Crystal record: AuCuO (P21/m)

AuCuO was derived from InCuO (P21/m; itself made from Cu2O by substitution) by replacing In by Au.

Structure relaxed by r2SCAN in the program VASP. Also run on that structure: the hybrid HSE06 (VASP). Relaxed separately: PBEsol (Quantum ESPRESSO).

Computing times, on virtual CPUs of a shared Intel Xeon server
Method | k-points | One run
r2SCAN (VASP) | 5×5×5 | not given
PBEsol (Quantum ESPRESSO) | 5×5×5 | 3.8 min on 8 CPUs
HSE06 (VASP) | 3×3×3 | not given
One run is the wall time to compute the 12-atom cell from scratch, at fixed geometry with those k-points, plus any analysis of its bands, orbitals and charges, which differs between methods.

The cell's proportions changed by 61% as it relaxed.

Property | r2SCAN | HSE06 | PBEsol
Band gap (eV) | 0.35 | 1.37 | 0.10
Formation energy (eV/atom) | −0.255 | n/a | −0.130
Volume per atom (Å³) | 15.11 | n/a | 14.71
Harmonic-mean electron mass (m_e) | 1.497 | n/a | n/a
Harmonic-mean hole mass (m_e) | 0.41 | n/a | n/a

In r2SCAN the gap is direct; the valence edge is mainly Cu d and Au d. The machine-learned potential MACE-MPA-0 has no result, as it relaxes the crystal to another structure.

The crystal is monoclinic (P21/m). Its primitive cell in extended XYZ format, in Å:
12
Lattice="4.5179 0 -0.2153 0 6.4565 0 -0.2467 0 6.2297" pbc="T T T"
O 3.044 1.614 3.155
O 1.002 1.614 0.088
O 3.269 4.842 5.927
O 1.228 4.842 2.859
Cu 2.136 0 3.007
Cu 2.136 3.228 3.007
Cu 4.102 1.614 4.661
Cu 0.17 4.842 1.353
Au 4.36 1.614 1.583
Au 2.259 3.228 -0.108
Au -0.089 4.842 4.431
Au 2.259 0 -0.108